Relaxed structures: Mg3V2O8

Films of Mg3V2O8 with (0001) faces were cut to different thicknesses. Each has the bulk's composition, and bare surfaces. Indices refer to the conventional cell of the ordered crystal (R-3m). The in-plane lattice was held at the bulk's, and all atoms relaxed.

The (0001) surface of Mg3V2O8 (R-3m), 4.6 Å film, relaxed in HSE06:
13
Lattice="6.0007 0 0 -3.0004 5.1968 0 0 0 16.3971" pbc="T T F"
V 3 1.732 6.398
O 1.646 0.95 6.867
O 4.355 0.95 6.867
O 3 3.297 6.867
O 0 3.465 7.439
Mg 0 1.732 8.199
Mg -1.5 4.331 8.199
Mg 1.5 4.331 8.199
O 0 0 8.958
O 3 0.168 9.53
O 1.646 2.514 9.53
O 4.355 2.514 9.53
V 3 1.732 9.999

The (0001) surface of Mg3V2O8 (R-3m), 4.6 Å film, relaxed in PBEsol:
13
Lattice="6.0026 0 0 -3.0013 5.1984 0 0 0 16.3971" pbc="T T F"
V 3.001 1.733 6.456
O 1.625 0.938 6.921
O 4.378 0.938 6.921
O 3.001 3.322 6.921
O 0 3.466 7.394
Mg 0 1.733 8.199
Mg -1.501 4.332 8.199
Mg 1.501 4.332 8.199
O 0 0 9.003
O 3.001 0.144 9.476
O 1.625 2.527 9.476
O 4.378 2.527 9.476
V 3.001 1.733 9.941

The (0001) surface of Mg3V2O8 (R-3m), 4.6 Å film, relaxed in r2SCAN:
13
Lattice="5.9918 0 0 -2.9959 5.189 0 0 0 16.3971" pbc="T T F"
V 2.996 1.73 6.449
O 1.623 0.937 6.915
O 4.369 0.937 6.915
O 2.996 3.315 6.915
O 0 3.459 7.401
Mg 0 1.73 8.199
Mg -1.498 4.324 8.199
Mg 1.498 4.324 8.199
O 0 0 8.996
O 2.996 0.144 9.482
O 1.623 2.522 9.482
O 4.369 2.522 9.482
V 2.996 1.73 9.949

The (0001) surface of Mg3V2O8 (R-3m), 9.1 Å film, relaxed in HSE06:
26
Lattice="6.0007 0 0 -3.0004 5.1968 0 0 0 20.9634" pbc="T T F"
O 1.619 0.935 7.011
O 4.382 0.935 7.011
O 3 3.328 7.011
O 0 3.465 7.302
V 3 1.732 7.473
Mg 0 1.753 7.959
Mg -1.482 4.32 7.959
Mg 1.482 4.32 7.959
O 0 0 9.109
O 3 0.259 9.278
O 1.724 2.469 9.278
O 4.277 2.469 9.278
V 3 1.732 10.092
V 0 0 10.872
O 0 1.474 11.686
O -1.724 4.46 11.686
O 1.724 4.46 11.686
O 3 1.732 11.854
Mg -1.482 2.609 13.004
Mg 1.482 2.609 13.004
Mg 0 5.176 13.004
V 0 0 13.491
O 0 3.465 13.661
O 1.382 0.798 13.952
O 4.619 0.798 13.952
O 3 3.601 13.952

The (0001) surface of Mg3V2O8 (R-3m), 9.1 Å film, relaxed in PBEsol:
26
Lattice="6.0026 0 0 -3.0013 5.1984 0 0 0 20.9634" pbc="T T F"
O 1.609 0.929 7.006
O 4.393 0.929 7.006
O 3.001 3.34 7.006
O 0 3.466 7.271
V 3.001 1.733 7.488
Mg 0 1.754 7.958
Mg -1.482 4.321 7.958
Mg 1.482 4.321 7.958
O 0 0 9.103
O 3.001 0.245 9.263
O 1.713 2.477 9.263
O 4.29 2.477 9.263
V 3.001 1.733 10.092
V 0 0 10.871
O 0 1.488 11.701
O -1.713 4.454 11.701
O 1.713 4.454 11.701
O 3.001 1.733 11.86
Mg -1.482 2.61 13.005
Mg 1.482 2.61 13.005
Mg 0 5.177 13.005
V 0 0 13.475
O 0 3.466 13.692
O 1.392 0.804 13.958
O 4.611 0.804 13.958
O 3.001 3.591 13.958

The (0001) surface of Mg3V2O8 (R-3m), 9.1 Å film, relaxed in r2SCAN:
26
Lattice="5.9918 0 0 -2.9959 5.189 0 0 0 20.9634" pbc="T T F"
O 1.603 0.925 7.001
O 4.389 0.925 7.001
O 2.996 3.339 7.001
O 0 3.459 7.282
V 2.996 1.73 7.467
Mg 0 1.752 7.961
Mg -1.479 4.313 7.961
Mg 1.479 4.313 7.961
O 0 0 9.107
O 2.996 0.242 9.264
O 1.707 2.474 9.264
O 4.285 2.474 9.264
V 2.996 1.73 10.089
V 0 0 10.875
O 0 1.488 11.699
O -1.707 4.445 11.699
O 1.707 4.445 11.699
O 2.996 1.73 11.856
Mg -1.479 2.605 13.002
Mg 1.479 2.605 13.002
Mg 0 5.167 13.002
V 0 0 13.497
O 0 3.459 13.682
O 1.393 0.804 13.962
O 4.598 0.804 13.962
O 2.996 3.58 13.962

The (0001) surface of Mg3V2O8 (R-3m), 13.7 Å film, relaxed in HSE06:
39
Lattice="6.0007 0 0 -3.0004 5.1968 0 0 0 25.5297" pbc="T T F"
O 1.605 0.927 6.976
O 4.396 0.927 6.976
O 3 3.343 6.976
O 0 3.465 7.306
V 3 1.732 7.385
Mg 0 1.75 7.973
Mg -1.485 4.322 7.973
Mg 1.485 4.322 7.973
O 0 0 9.204
O 3 0.261 9.202
O 1.726 2.468 9.202
O 4.274 2.468 9.202
V 3 1.732 9.993
V 0 0 10.987
O 0 1.585 11.582
O -1.628 4.404 11.582
O 1.628 4.404 11.582
O 3 1.732 11.78
Mg 3 0 12.765
Mg -1.5 2.598 12.765
Mg 1.5 2.598 12.765
O 0 3.465 13.75
O 1.373 0.793 13.947
O 4.628 0.793 13.947
O 3 3.612 13.947
V 0 0 14.543
V 0 3.465 15.537
O 0 0 16.326
O -1.274 2.729 16.328
O 1.274 2.729 16.328
O 0 4.936 16.328
Mg 1.515 0.875 17.557
Mg 4.485 0.875 17.557
Mg 3 3.447 17.557
V 0 3.465 18.144
O 3 1.732 18.224
O 0 1.854 18.554
O -1.395 4.27 18.554
O 1.395 4.27 18.554

The (0001) surface of Mg3V2O8 (R-3m), 13.7 Å film, relaxed in PBEsol:
39
Lattice="6.0026 0 0 -3.0013 5.1984 0 0 0 25.5297" pbc="T T F"
O 1.596 0.921 6.969
O 4.407 0.921 6.969
O 3.001 3.356 6.969
O 0 3.466 7.277
V 3.001 1.733 7.404
Mg 0 1.749 7.968
Mg -1.487 4.324 7.968
Mg 1.487 4.324 7.968
O 0 0 9.197
O 3.001 0.248 9.184
O 1.716 2.475 9.184
O 4.287 2.475 9.184
V 3.001 1.733 9.993
V 0 0 10.985
O 0 1.6 11.586
O -1.616 4.399 11.586
O 1.616 4.399 11.586
O 3.001 1.733 11.782
Mg 3.001 0 12.765
Mg -1.501 2.599 12.765
Mg 1.501 2.599 12.765
O 0 3.466 13.748
O 1.385 0.8 13.944
O 4.617 0.8 13.944
O 3.001 3.599 13.944
V 0 0 14.544
V 0 3.466 15.537
O 0 0 16.333
O -1.286 2.723 16.345
O 1.286 2.723 16.345
O 0 4.95 16.345
Mg 1.515 0.875 17.562
Mg 4.488 0.875 17.562
Mg 3.001 3.449 17.562
V 0 3.466 18.126
O 3.001 1.733 18.252
O 0 1.843 18.56
O -1.405 4.277 18.56
O 1.405 4.277 18.56

The (0001) surface of Mg3V2O8 (R-3m), 13.7 Å film, relaxed in r2SCAN:
39
Lattice="5.9918 0 0 -2.9959 5.189 0 0 0 25.5297" pbc="T T F"
O 1.589 0.917 6.963
O 4.403 0.917 6.963
O 2.996 3.354 6.963
O 0 3.459 7.282
V 2.996 1.73 7.379
Mg 0 1.747 7.968
Mg -1.483 4.316 7.968
Mg 1.483 4.316 7.968
O 0 0 9.196
O 2.996 0.245 9.183
O 1.711 2.472 9.183
O 4.281 2.472 9.183
V 2.996 1.73 9.988
V 0 0 10.985
O 0 1.599 11.585
O -1.611 4.39 11.585
O 1.611 4.39 11.585
O 2.996 1.73 11.777
Mg 2.996 0 12.765
Mg -1.498 2.595 12.765
Mg 1.498 2.595 12.765
O 0 3.459 13.752
O 1.384 0.799 13.944
O 4.607 0.799 13.944
O 2.996 3.59 13.944
V 0 0 14.545
V 0 3.459 15.542
O 0 0 16.334
O -1.285 2.717 16.346
O 1.285 2.717 16.346
O 0 4.944 16.346
Mg 1.513 0.873 17.561
Mg 4.479 0.873 17.561
Mg 2.996 3.442 17.561
O 2.996 1.73 18.248
V 0 3.459 18.151
O 0 1.835 18.567
O -1.407 4.272 18.567
O 1.407 4.272 18.567
